Relaxed structures from a DFT study of interstitial F in MgAl2O4 (Fd-3m)

They can include metastable forms and reference structures, such as a clean host or a free molecule. Learned potentials proposed many of the starting structures, and made any amorphous part.

A periodic cell (Al24FMg12O48, charge -1), relaxed in r2SCAN:
85
Lattice="-8.0847 -4.0424 4.0424 -4.0424 4.0424 8.0847 -4.0424 8.0847 -4.0424" pbc="T T T"
Al -2.024 4.046 -2.023
Al -4.04 6.078 -2.02
O -5.961 6.183 -1.91
O -10.005 3.913 -0.113
O -4.131 6.157 -0.129
O -5.811 7.994 -0.103
Al -2.028 2.014 -0.007
Al -8.077 4.002 0.009
Al -6.082 6.084 -0.006
O -3.919 1.935 0.084
O -6.156 4.134 0.12
O -7.995 5.813 0.091
Mg -7.064 1.001 1.021
Mg -11.109 5.067 0.988
Mg -7.059 9.11 1.022
O -3.942 0.098 1.763
O -10.21 1.911 1.914
O -2.139 1.91 1.916
O -7.964 4.131 1.928
O -6.188 5.973 1.898
Al -2.032 0.004 2.027
Al -4.042 2.009 2.039
Al -6.065 4.049 2.02
Al -8.09 6.084 2.002
O -8.214 -0.103 2.126
O -5.942 2.118 2.142
O -12.21 3.932 2.1
O -4.167 3.961 2.11
O -9.994 6.183 2.124
O -8.188 7.993 2.272
Mg -5.069 -1.016 3.015
Mg -9.096 3.037 3.033
Mg -5.066 7.093 3.017
O -8.217 -1.908 3.933
O -10.01 -0.11 3.931
O -5.977 3.961 3.918
F -4.048 0.012 4.037
Al -6.046 2.008 4.045
O -4.135 2.285 3.953
Al -12.088 4.038 4.023
Al -4.056 4.095 4.031
Al -10.104 6.078 4.044
O -8.212 6.157 3.953
O -10.027 7.975 3.959
Al -8.129 0.013 4.057
O -6.322 0.098 4.143
O -12 5.96 4.149
Al -8.103 8.08 4.08
O -8 1.935 4.167
O -10.207 4.159 4.15
O -6.171 8.196 4.166
O -7.978 10.001 4.169
Mg -11.119 1.013 5.049
Mg -7.079 5.056 5.051
Mg -11.139 9.111 5.061
O -6.171 1.909 5.948
O -8.006 0.118 5.982
O -12.002 4.154 5.955
O -3.933 4.182 5.959
O -10.213 5.954 5.958
O -7.977 8.201 5.961
Al -6.057 0.004 6.052
Al -8.092 2.014 6.058
Al -10.108 4.047 6.062
Al -12.123 6.059 6.055
O -10.005 2.139 6.168
O -8.197 3.934 6.161
O -14.032 6.176 6.18
O -5.959 6.181 6.164
O -12.239 7.956 6.164
Mg -9.108 -1.016 7.093
Mg -5.033 3.025 7.061
Mg -9.094 7.08 7.073
O -8.195 2.135 7.953
O -10.002 3.939 7.956
Al -8.07 4.056 8.041
O -12.234 6.154 7.977
Al -10.102 2.035 8.079
Al -14.156 6.058 8.088
O -10.211 0.138 8.193
O -12.023 1.941 8.189
O -6.144 4.16 8.164
O -10.225 1.917 9.987
Al -10.108 0.004 10.104
Al -12.133 2.036 10.111

A periodic cell (Al24FMg12O48, charge +1), relaxed in r2SCAN:
85
Lattice="-8.0847 -4.0424 4.0424 -4.0424 4.0424 8.0847 -4.0424 8.0847 -4.0424" pbc="T T T"
Al -4.045 6.017 -2.04
O -5.947 6.109 -1.955
Al -6.067 8.046 -2.036
O -9.991 3.95 -0.077
Al -6.051 5.999 -0.059
O -4.143 6.105 -0.13
O -5.996 7.863 -0.127
Al -1.996 2.018 -0.01
Al -8.082 4.04 0.009
O -3.91 1.91 0.089
O -6.167 4.116 0.101
O -7.939 5.931 0.083
Mg -7.04 1.003 1.024
Mg -11.193 5.025 1.05
Mg -7.011 9.11 0.961
O -3.919 0.105 1.889
O -10.213 1.897 1.924
O -2.113 1.888 1.889
O -7.957 4.186 1.916
O -6.089 5.936 1.882
F -9.837 6.199 1.85
Al -10.081 -0.011 2.022
Al -4.009 2.015 2.007
Al -6.017 4.029 2.003
Al -7.913 6.086 1.962
O -8.166 -0.107 2.129
O -5.92 2.139 2.113
O -12.253 3.861 2.145
O -4.105 3.923 2.12
O -8.152 7.97 2.084
Mg -5.019 -1.005 3.033
Mg -9.093 3.051 3.018
Mg -5.02 7.052 3.054
O -11.545 6.199 3.263
O -8.158 -1.894 3.942
O -9.963 -0.112 3.931
O -4.117 2.142 3.919
O -5.91 3.956 3.904
O -8.154 6.152 3.854
O -9.904 7.976 3.86
Al -8.05 0.033 4.019
Al -6.029 2.06 4.005
Al -4.003 4.05 4.035
Al -8.02 8.11 4.004
O -6.125 0.149 4.146
O -7.938 1.958 4.114
Al -12.169 3.918 4.057
O -10.242 4.192 4.143
Al -9.946 6.075 4.135
O -6.146 8.187 4.148
O -7.956 9.993 4.146
O -12.53 5.778 4.272
Mg -11.091 0.997 5.041
Mg -7.017 5.049 5.043
Mg -11.115 9.054 5.001
O -7.919 0.2 5.901
O -6.134 1.998 5.926
O -10.274 5.987 5.919
O -7.959 8.149 5.919
Al -6.004 0.165 6.028
Al -8.067 2.075 6.022
O -12.002 4.123 5.974
O -3.897 4.166 5.951
Al -10.113 4.02 6.065
O -8.205 3.977 6.138
Al -14.132 8.092 6.07
O -9.977 2.134 6.151
Al -12.167 6.034 6.163
O -14.057 6.165 6.229
O -5.917 6.172 6.167
O -12.229 7.939 6.164
Mg -9.149 -0.892 6.936
Mg -5.004 3.062 7.077
Mg -9.081 7.061 7.071
O -8.166 2.144 7.939
O -9.977 3.946 7.956
O -12.231 6.171 8.017
Al -10.075 2.031 8.085
Al -8.063 4.051 8.067
Al -14.146 6.077 8.117
O -10.182 0.128 8.193
O -11.978 1.915 8.2
O -6.153 4.151 8.18
O -10.175 1.92 9.996
Al -12.085 2.028 10.11

A periodic cell (Al24FMg12O48, charge +3), relaxed in r2SCAN:
85
Lattice="-8.0847 -4.0424 4.0424 -4.0424 4.0424 8.0847 -4.0424 8.0847 -4.0424" pbc="T T T"
Al -4.069 6.097 -2.015
O -5.996 6.21 -1.967
O -10.038 3.96 -0.127
Al -6.105 6.088 -0.05
O -4.207 6.195 -0.148
O -6.021 7.989 -0.128
Al -8.119 4.055 -0.042
O -6.198 4.17 0.05
O -3.971 1.952 0.109
O -8.009 5.964 0.057
Al -2.082 2.058 0.155
Mg -7.119 1.061 0.998
Mg -11.168 5.07 0.979
Mg -7.108 9.125 0.998
O -3.967 0.155 1.881
O -2.183 1.92 1.947
O -10.229 1.961 1.922
Al -6.098 4.119 1.89
O -7.987 4.207 1.901
O -6.229 5.996 1.861
Al -8.144 6.089 1.898
Al -10.128 0.124 1.961
Al -4.107 2.066 2.019
O -8.233 -0.104 2.107
Al -2.073 0.005 2.053
O -12.316 3.968 2.086
O -4.204 3.966 2.124
O -10.044 6.179 2.114
O -8.244 7.992 2.133
O -6.035 2.234 2.195
Mg -5.051 -1.008 2.992
Mg -9.107 3.103 3.038
Mg -5.075 7.071 3.028
O -8.313 -1.924 3.848
O -10.072 -0.168 3.838
O -4.267 2.213 3.945
F -8.383 6.213 3.879
O -10.036 8.002 3.905
Al -8.143 -0.006 4.003
Al -6.111 1.859 4.012
Al -12.19 4.059 4.032
Al -3.935 4.104 3.999
O -5.894 4.328 4.02
Al -10.265 6.07 4.024
Al -8.124 8.169 4.034
O -7.996 1.904 4.122
O -10.289 4.182 4.114
O -12.105 5.965 4.135
O -6.206 8.228 4.13
O -6.203 0.062 4.156
O -7.956 9.994 4.201
O -6.272 5.734 4.381
Mg -11.174 1.028 4.993
Mg -11.17 9.107 5.04
O -5.883 6.082 5.78
O -7.999 0.126 5.916
O -6.219 2.115 5.894
O -12.073 4.167 5.936
Mg -6.539 4.218 5.885
O -3.998 4.186 5.923
O -10.279 5.977 5.908
O -7.978 8.18 5.917
Al -8.2 2.013 6.037
Al -10.182 4.067 6.027
Al -6.113 -0.034 6.069
O -10.051 2.118 6.136
Al -12.181 6.069 6.055
O -8.328 3.935 6.159
O -14.1 6.199 6.174
O -12.267 7.977 6.155
Mg -9.131 7.07 7.006
Mg -9.112 -0.986 7.066
Mg -4.903 2.979 7.159
O -8.225 2.157 7.944
O -10.052 3.963 7.977
O -6.239 4.229 7.969
O -12.273 6.203 7.967
Al -10.098 2.049 8.051
Al -8.204 4.073 8.085
Al -14.15 6.101 8.079
O -10.2 0.114 8.192
O -11.927 1.948 8.156
O -10.197 1.911 9.989
Al -12.016 2.065 10.044
Al -10.099 0.006 10.097

A periodic cell (Al24FMg12O48, atomic moments summing to 0.9 μB), relaxed in r2SCAN:
85
Lattice="-8.0847 -4.0424 4.0424 -4.0424 4.0424 8.0847 -4.0424 8.0847 -4.0424" pbc="T T T"
Al -4.012 6.051 -2.043
Al -6.047 8.064 -1.999
O -5.877 6.154 -1.938
O -9.989 3.89 -0.109
O -7.732 5.914 -0.053
O -4.086 6.153 -0.111
O -5.915 7.945 -0.093
Al -2.022 2.015 0.008
Al -8.032 4.034 -0.021
Al -5.943 6.016 -0.039
O -3.916 1.894 0.147
O -6.088 4.098 0.134
Mg -7.059 1.012 1.048
Mg -11.186 5.019 0.978
Mg -7.066 9.069 1.012
F -9.567 6.048 1.081
O -10.206 1.894 1.896
O -2.11 1.896 1.933
O -7.935 4.176 1.879
O -6.09 5.945 1.908
Al -7.925 6.072 1.915
O -3.923 0.09 1.961
Al -6.01 4.018 2.021
O -8.212 -0.11 2.124
Al -4.018 2.002 2.06
O -12.218 3.9 2.147
O -8.271 7.929 2.092
O -5.932 2.127 2.153
O -4.111 3.918 2.16
O -10.885 6.321 2.506
Mg -9.115 3.081 2.995
Mg -5.052 -1.042 3.145
Mg -5.01 7.061 3.063
O -8.288 6.141 3.807
O -8.22 -1.891 3.926
O -10.019 -0.113 3.913
O -5.942 3.95 3.934
Al -8.124 0.051 4.032
O -4.152 2.126 3.967
O -9.995 8.025 3.977
Al -8.11 8.094 4.013
O -7.996 1.986 4.124
Al -6.077 2.042 4.054
Al -12.118 4.032 4.064
Al -4.019 4.034 4.064
O -6.196 8.162 4.126
O -7.965 9.985 4.13
O -6.234 0.16 4.17
O -10.226 4.184 4.169
Al -10.144 6.09 4.166
O -12.121 5.935 4.275
Mg -7.106 5.069 5.01
Mg -11.077 0.999 5.087
Mg -11.136 9.129 5.104
O -8.098 0.252 5.929
O -7.967 8.163 5.923
O -6.208 1.952 5.967
O -12.003 4.142 5.993
O -3.924 4.149 5.972
O -10.217 5.961 6.005
Al -6.072 8.063 6.048
Al -6.193 0.065 6.103
Al -8.121 2.091 6.052
Al -10.117 4.05 6.104
Al -12.152 6.04 6.128
Al -14.142 8.068 6.08
O -10.017 2.175 6.201
O -8.208 3.975 6.187
O -14.051 6.144 6.197
O -5.97 6.157 6.16
O -12.227 7.941 6.184
Mg -9.044 -1.016 7.061
Mg -5.06 3.036 7.081
Mg -9.039 7.052 7.091
O -8.193 2.152 7.989
O -9.989 3.943 8.011
O -12.228 6.156 8
Al -10.09 2.022 8.12
Al -8.082 4.042 8.125
Al -14.15 6.052 8.084
O -10.19 0.104 8.213
O -11.994 1.903 8.224
O -6.167 4.147 8.217
O -10.199 1.907 10.034
Al -12.122 2.018 10.122

A periodic cell (Al24FMg12O48, charge +2, atomic moments summing to 0.9 μB), relaxed in r2SCAN:
85
Lattice="-8.0847 -4.0424 4.0424 -4.0424 4.0424 8.0847 -4.0424 8.0847 -4.0424" pbc="T T T"
Al -4.04 6.01 -2.053
Al -6.061 8.058 -2.049
O -5.94 6.136 -1.946
O -9.968 3.937 -0.086
Al -6.046 6.001 -0.053
O -4.14 6.086 -0.145
O -5.937 7.914 -0.124
Al -2.001 2.009 -0.026
Al -8.069 4.044 0.021
O -3.913 1.903 0.086
O -6.161 4.123 0.101
O -7.934 5.951 0.099
Mg -7.03 0.995 1.036
Mg -11.179 4.995 0.973
Mg -7.024 9.108 0.98
O -3.913 0.096 1.889
O -10.218 1.896 1.922
O -2.118 1.874 1.876
O -7.944 4.185 1.92
O -6.074 5.946 1.876
F -9.876 6.128 1.944
Al -4.017 2.002 2.005
Al -6.006 4.027 2.005
Al -7.901 6.074 1.975
O -8.168 -0.108 2.128
O -5.916 2.135 2.118
O -4.093 3.913 2.125
O -8.168 7.952 2.094
O -12.227 3.891 2.151
Mg -5.018 -1.006 3.026
Mg -9.076 3.036 3.009
Mg -5.008 7.066 3.045
O -11.642 6.191 3.369
O -8.16 -1.898 3.935
O -9.958 -0.119 3.942
O -4.115 2.133 3.923
O -5.908 3.949 3.903
O -8.133 6.153 3.866
O -9.947 7.94 3.855
Al -8.044 0.017 4.009
Al -6.024 2.052 4.008
Al -12.135 3.857 4.045
Al -4.011 4.048 4.04
Al -8.015 8.1 4.009
O -7.937 1.937 4.123
O -10.252 4.21 4.106
Al -9.913 6.065 4.135
O -6.143 8.189 4.142
O -7.966 9.987 4.14
O -6.126 0.129 4.153
O -12.626 5.978 4.317
Mg -11.098 0.989 5.033
Mg -7.003 5.043 5.044
Mg -11.117 9.074 5.01
O -7.9 0.175 5.915
O -6.136 1.988 5.928
O -12.005 4.151 5.915
O -10.277 5.983 5.909
O -7.964 8.148 5.912
Al -6 0.16 6.023
Al -8.063 2.077 6.024
O -3.891 4.166 5.953
O -9.98 2.132 6.137
Al -10.1 4.026 6.062
O -8.207 3.975 6.127
Al -14.127 8.095 6.07
Al -12.151 6.048 6.213
O -14.045 6.164 6.234
O -5.916 6.173 6.164
O -12.217 7.948 6.177
Mg -9.266 -0.811 6.837
Mg -5.007 3.06 7.064
Mg -9.08 7.058 7.072
O -8.169 2.146 7.934
O -9.986 3.947 7.942
O -12.221 6.167 8.039
Al -10.078 2.041 8.086
Al -8.061 4.049 8.065
Al -14.142 6.067 8.119
O -10.188 0.14 8.202
O -11.977 1.917 8.192
O -6.149 4.145 8.173
O -10.176 1.921 9.995
Al -12.087 2.028 10.102
Al -14.119 4.027 10.105

A periodic cell (Al24FMg12O48, charge +1), relaxed in r2SCAN:
85
Lattice="-8.0847 -4.0424 4.0424 -4.0424 4.0424 8.0847 -4.0424 8.0847 -4.0424" pbc="T T T"
Al -4.088 6.042 -2.041
O -6.017 6.142 -1.94
O -4.226 6.189 -0.156
O -10.017 3.901 -0.065
O -6.015 7.964 -0.135
Al -2.081 1.989 0.014
Al -8.122 4.019 0.004
Al -6.107 6.052 -0.013
O -4.01 1.882 0.118
O -6.198 4.129 0.121
O -7.994 5.925 0.125
Mg -7.111 0.969 0.999
Mg -11.143 5.033 1.035
Mg -7.085 9.096 1.011
O -4.015 0.031 1.889
O -10.247 1.871 1.926
O -2.225 1.897 1.917
O -8.038 4.14 1.924
O -6.174 5.912 1.918
Al -2.074 -0.043 2.01
Al -4.104 1.871 2.005
F -4.225 3.853 1.967
Al -6.211 4.017 2.009
Al -8.114 6.07 2.021
O -5.965 2.123 2.102
O -12.306 3.919 2.099
O -10.028 6.205 2.096
O -8.208 7.977 2.115
O -8.217 -0.144 2.152
Mg -9.164 3.019 3.045
Mg -4.978 7.02 3.016
Mg -5.087 -1.057 3.081
O -10.026 -0.155 3.929
O -4.173 2.146 3.891
O -5.934 3.918 3.883
O -8.229 6.178 3.914
O -10.029 8.002 3.907
O -8.246 -1.927 3.989
Al -8.118 -0.006 4.045
Al -6.083 1.994 4.008
Al -12.179 4.075 4.003
Al -10.165 6.109 3.991
Al -8.094 8.065 4.031
O -6.19 0.109 4.149
O -7.939 1.922 4.09
O -10.27 4.251 4.051
O -12.088 5.996 4.123
O -6.168 8.146 4.152
O -7.981 9.954 4.166
Al -4.103 3.995 4.279
Mg -11.22 0.959 4.851
Mg -7.073 5.072 5.009
Mg -11.2 9.082 5.018
O -9.865 2.297 5.563
O -8.021 0.141 5.936
O -6.168 1.922 5.93
O -12.038 4.178 5.902
O -10.26 5.992 5.912
Al -6.078 0.002 6.048
Al -8.03 2.041 6.002
Al -10.124 4.143 5.968
Al -12.175 6.067 6.044
O -7.999 8.169 5.959
O -8.196 3.962 6.147
O -3.977 4.095 6.1
Al -14.185 8.04 6.143
Al -6.089 8.045 6.053
O -14.07 6.149 6.203
O -6.009 6.136 6.221
O -12.282 7.974 6.186
O -10.853 1.785 6.534
Mg -9.178 -0.976 7.059
Mg -9.143 7.058 7.051
Mg -5.105 2.973 7.162
O -8.334 2.082 7.881
O -10.069 3.875 7.895
Al -8.153 4.013 8.04
O -12.247 6.154 7.973
Al -14.154 6.02 8.104
Al -10.212 1.98 8.231
O -6.255 4.115 8.204
O -10.312 0.041 8.297
O -12.165 1.824 8.372
O -10.269 1.88 10.072
Al -12.196 1.988 10.212

A periodic cell (Al24FMg12O48, atomic moments summing to 0.9 μB), relaxed in r2SCAN:
85
Lattice="-8.0847 -4.0424 4.0424 -4.0424 4.0424 8.0847 -4.0424 8.0847 -4.0424" pbc="T T T"
Al -4.021 6.027 -2.02
Al -6.003 8.041 -2.043
O -5.917 6.132 -1.917
O -10.087 3.891 -0.244
Al -8.193 4.054 -0.058
O -4.152 6.125 -0.091
O -5.933 7.92 -0.104
Al -1.966 2 -0.026
Al -6.072 6.018 -0.025
O -3.864 1.902 0.1
O -6.228 4.106 0.129
O -7.961 5.977 0.06
Mg -7.076 1.102 1.02
Mg -11.058 5.006 1.012
Mg -7.052 9.063 0.978
O -8.92 4.576 1.822
O -3.835 0.06 1.896
O -10.216 1.88 1.888
O -2.05 1.877 1.902
F -7.579 3.1 1.912
O -6.261 5.821 1.93
Al -3.913 1.962 2.03
Al -5.903 3.918 1.98
Al -8.106 6.179 2.001
O -8.167 -0.104 2.11
O -5.713 1.966 2.134
O -12.199 3.892 2.141
O -4.067 3.911 2.102
O -8.204 8.001 2.124
O -10.149 6.289 2.166
Mg -5.054 -0.982 2.979
Mg -5.079 7.027 3.001
Mg -9.154 3.016 3.057
O -8.149 -1.923 3.912
O -9.956 -0.127 3.913
O -4.075 2.14 3.945
O -5.933 3.894 3.866
O -8.219 6.181 3.914
O -9.998 8.001 3.948
Al -8.055 -0.002 4.031
Al -6.007 1.99 4.02
Al -4.002 4.037 4.018
Al -12.122 4.013 4.058
Al -10.13 6.072 4.06
Al -8.1 8.079 4.064
O -6.19 8.16 4.123
O -7.981 9.967 4.145
O -6.145 0.106 4.164
O -7.952 1.911 4.152
O -10.233 4.149 4.193
O -12.031 5.935 4.162
Mg -11.049 1.003 5.037
Mg -7.048 5.045 5.008
Mg -11.128 9.114 5.048
O -7.978 0.15 5.949
O -6.15 1.936 5.938
O -3.935 4.16 5.896
Al -8.074 2.051 6.04
O -12.037 4.128 5.958
Al -12.153 6.048 6.045
O -10.229 5.961 5.959
O -7.963 8.163 5.963
Al -6.085 0.066 6.079
Al -10.112 4.057 6.079
O -14.054 6.148 6.111
O -5.92 6.162 6.141
O -12.257 7.98 6.133
O -9.98 2.156 6.162
O -8.178 3.956 6.157
Mg -5.003 3.035 7.05
Mg -9.05 -1.012 7.06
Mg -9.085 7.047 7.086
O -12.292 6.155 7.897
O -8.178 2.151 7.951
O -9.983 3.965 7.977
Al -14.173 6.031 8.029
Al -10.092 2.044 8.062
Al -8.05 4.048 8.069
O -10.186 0.123 8.151
O -12.006 1.906 8.152
O -6.12 4.137 8.173
Al -10.118 -0.019 10.036
O -10.203 1.915 9.956
Al -12.098 2.027 10.076
Al -14.124 4.026 10.084

A periodic cell (Al24FMg12O48, atomic moments summing to 0.9 μB), relaxed in r2SCAN:
85
Lattice="-8.0847 -4.0424 4.0424 -4.0424 4.0424 8.0847 -4.0424 8.0847 -4.0424" pbc="T T T"
O -5.978 6.223 -1.958
Al -4.024 6.202 -1.992
O -10.004 3.964 -0.172
Al -8.078 4.03 -0.106
Al -6.082 6.067 -0.061
O -4.212 6.238 -0.095
O -6.028 7.994 -0.136
Al -2.026 2.055 -0.033
O -6.167 4.158 0.018
O -7.996 5.967 0.033
O -3.948 1.942 0.052
Mg -7.089 1.041 0.967
Mg -11.148 5.052 0.955
Mg -7.128 9.083 1.026
O -7.969 4.069 1.744
O -3.963 0.139 1.862
O -2.156 1.938 1.87
O -10.176 2.027 1.895
O -6.213 5.935 1.865
Al -8.118 6.021 1.879
Al -2.065 0.032 1.987
Al -10.094 0.093 2.05
Al -4.056 2.044 1.972
Al -6.063 4.034 1.953
Al -10.108 8.071 2.024
O -8.184 -0.062 2.122
O -5.955 2.136 2.095
O -4.16 3.948 2.089
O -12.286 4.003 2.122
O -10.065 6.197 2.052
O -8.166 7.893 2.233
Mg -5.08 -0.982 2.973
Mg -5.131 7.083 3.025
Mg -9.06 3.118 3.061
O -8.367 5.337 3.558
O -8.19 -1.876 3.913
O -9.977 -0.067 3.935
O -4.152 2.136 3.903
O -5.94 3.925 3.893
Al -8.073 0.022 4.033
Al -6.052 2.028 4.019
Al -4.052 4.059 4.003
Al -10.189 5.965 3.975
O -9.957 7.904 3.955
Al -12.225 4.057 4.059
O -10.371 4.071 4.147
O -12.072 5.961 4.118
Al -8.098 8.25 4.135
O -7.983 10.088 4.149
O -6.149 0.129 4.151
O -7.955 1.933 4.15
O -6.202 8.258 4.18
Mg -11.148 1.047 5.008
F -8.026 6.623 4.982
Mg -11.114 9.099 5.015
Mg -7.02 4.991 5.079
O -3.954 4.177 5.919
O -10.269 5.921 5.899
O -7.968 0.131 5.951
O -6.15 1.9 5.958
Al -10.164 4.03 6.043
O -12.1 4.165 5.961
Al -12.168 6.06 6.024
Al -8.094 2.028 6.054
O -14.08 6.189 6.149
O -12.26 7.977 6.104
O -7.949 8.456 6.098
O -10.017 2.131 6.157
O -8.218 3.922 6.153
O -5.915 6.206 6.172
Mg -9.071 7.087 6.94
Mg -9.127 -0.991 7.033
Mg -5.068 3.078 7.049
O -10.018 3.943 7.947
O -12.248 6.182 7.909
O -8.206 2.141 7.957
Al -8.107 4.067 8.046
Al -10.129 2.036 8.055
Al -14.139 6.118 8.076
O -10.239 0.127 8.157
O -12.048 1.936 8.16
O -6.192 4.185 8.156
O -10.236 1.931 9.957
Al -10.136 0.014 10.06
Al -12.136 2.057 10.079

A periodic cell (Al52FMg26O104, charge -1), relaxed in r2SCAN:
183
Lattice="12.1271 4.0424 0 4.0424 0 12.1271 0 -12.1271 4.0424" pbc="T T T"
Mg 9.089 1.003 1.007
O 1.911 -2.13 1.912
O 10 -2.127 1.92
O 4.158 0.104 1.904
O 12.237 0.113 1.906
Al 2.022 -4.04 2.02
Al 8.089 -2.018 2.03
Al 6.066 -0.004 2.018
Al 12.122 2.017 2.013
O 3.932 -4.148 2.13
O 6.174 -1.913 2.136
O 7.975 -0.111 2.138
O 10.208 2.12 2.124
Mg 7.069 -5.056 3.035
Mg 3.042 -1.013 3.028
Mg 11.116 -0.997 3.033
O 6.174 -8.199 3.931
O 12.017 -5.965 3.907
O 3.934 -5.946 3.929
O 10.208 -4.153 3.91
O 2.136 -4.147 3.929
O 7.977 -1.916 3.939
O 6.174 -0.117 3.933
O 12.012 2.114 3.926
Al 8.083 -8.084 4.045
Al 2.021 -6.063 4.038
Al 10.108 -6.061 4.036
Al 4.039 -4.041 4.041
Al 12.142 -4.03 4.002
Al 6.065 -2.025 4.044
Al 8.081 -0.003 4.046
Al 10.095 2.015 4.037
O 4.158 -10.224 4.149
O 1.943 -7.96 4.125
O 5.948 -3.934 4.15
O 12.254 -2.102 4.125
O 9.985 0.11 4.15
O 8.184 1.907 4.15
O 9.992 -7.976 4.15
O 8.19 -6.176 4.15
O 4.155 -2.134 4.154
O 1.939 0.08 4.166
Mg 5.052 -7.074 5.04
Mg 13.147 1.014 5.049
Mg 0.997 -11.108 5.061
Mg 9.104 -3.043 5.059
Mg 5.061 1.003 5.057
O 12.229 -3.944 5.805
O 5.965 -10.227 5.946
O 9.986 -6.182 5.944
O 8.188 0.112 5.949
O 9.987 1.917 5.947
O 8.19 -7.976 5.951
O 1.911 -6.176 5.957
O 4.147 -3.935 5.954
O 5.95 -2.133 5.953
Al 4.048 -10.108 6.065
O 3.963 -8.212 6.147
Al 2.012 -8.086 6.075
Al 10.106 -8.09 6.065
Al 8.078 -6.059 6.065
Al 6.055 -4.047 6.059
Al 4.043 -2.023 6.066
Al 12.13 -2.032 6.076
O 12.004 -0.08 6.147
Al 2.022 -0.004 6.062
Al 10.106 0.004 6.066
O 2.131 -9.995 6.177
O 12.014 -8.219 6.161
O 6.164 -5.957 6.168
O 7.95 -4.15 6.161
O 2.14 -1.917 6.18
O 10.221 -1.913 6.178
O 3.94 -0.111 6.178
Mg 7.075 -9.1 7.067
Mg 3.028 -5.059 7.087
Mg 11.104 -5.064 7.063
Mg 7.068 -1.002 7.071
O 3.962 -10.028 7.961
O 2.279 -8.188 7.987
O 10.201 -8.219 7.972
O 7.952 -5.96 7.973
O 6.158 -4.148 7.973
O 3.944 -1.906 7.978
O 12.03 -1.76 7.988
O 10.188 -0.079 7.962
Al 2.01 -10.097 8.085
Al 4.083 -8.101 8.075
Al 12.136 -8.127 8.095
Al 6.063 -6.063 8.085
Al 8.044 -4.026 8.095
F 12.126 -4.039 8.083
Al 10.118 -2.03 8.086
Al 4.047 0.004 8.081
Al 12.118 0.044 8.075
Al 14.16 2.029 8.09
O 5.969 -7.978 8.197
O 12.225 -6.322 8.183
O 4.175 -6.167 8.197
O 9.847 -3.941 8.184
O 8.165 -2.099 8.21
O 5.954 0.118 8.194
O 14.054 0.136 8.199
O 12.242 1.93 8.201
Mg 9.099 -7.068 9.083
Mg 5.053 -3.027 9.103
Mg 13.15 -3.021 9.107
Mg 9.086 1.015 9.1
O 4.177 -7.976 10.01
O 12.251 -8.004 10.023
O 5.963 -6.17 10.002
O 14.034 -6.172 9.993
O 8.164 -3.915 10.024
O 9.998 -2.133 9.993
O 4.153 0.112 9.989
O 12.241 0.136 10.01
O 14.047 1.925 10.003
Al 8.085 -10.104 10.104
Al 6.072 -8.079 10.112
Al 4.048 -6.068 10.105
Al 12.125 -6.053 10.094
Al 10.115 -4.043 10.094
Al 8.08 -2.018 10.106
Al 6.062 0.005 10.109
Al 14.149 0.007 10.105
Al 12.133 2.027 10.114
O 6.178 -9.994 10.217
O 7.98 -8.191 10.216
O 10.216 -5.952 10.213
O 3.937 -4.151 10.219
O 6.163 -1.9 10.224
O 14.268 -1.902 10.226
O 7.97 -0.103 10.224
O 10.216 2.131 10.217
O 12.026 -4.142 10.363
Mg 3.024 -9.084 11.111
Mg 11.107 -9.099 11.12
Mg 7.075 -5.053 11.131
Mg 11.13 -1.018 11.108
Mg 15.166 3.04 11.121
O 7.973 -9.993 12.017
O 6.18 -8.193 12.021
O 14.27 -8.194 12.019
O 3.936 -5.951 12.02
O 12.001 -5.983 12.045
O 10.185 -4.167 12.045
O 7.97 -1.902 12.021
O 6.167 -0.101 12.023
O 14.262 -0.108 12.019
O 12.019 2.134 12.022
Al 6.063 -10.102 12.126
Al 8.088 -8.085 12.129
Al 10.106 -6.064 12.131
Al 4.044 -4.043 12.125
Al 6.062 -2.015 12.129
Al 14.146 -2.023 12.133
Al 8.085 0 12.127
Al 10.109 2.015 12.126
O 4.151 -10.211 12.231
O 9.991 -7.98 12.241
O 8.193 -6.181 12.241
Al 12.112 -4.054 12.167
O 5.953 -3.928 12.239
O 4.152 -2.133 12.233
O 10.004 0.102 12.231
O 14.046 -3.931 12.259
O 12.237 -2.119 12.262
Mg 5.059 -7.07 13.135
Mg 13.138 -7.088 13.137
Mg 9.088 -3.024 13.139
O 5.953 -10.213 14.035
O 8.195 -7.979 14.04
O 9.991 -6.18 14.049
Al 4.038 -10.109 14.14
Al 8.085 -6.063 14.148
Al 14.149 -4.042 14.148
O 12.233 -3.931 14.052
O 3.936 -8.195 14.244
Al 10.105 -8.087 14.15
O 14.255 -5.958 14.249
O 6.179 -5.946 14.248
O 12.017 -8.197 14.264
Mg 7.082 -9.102 15.158
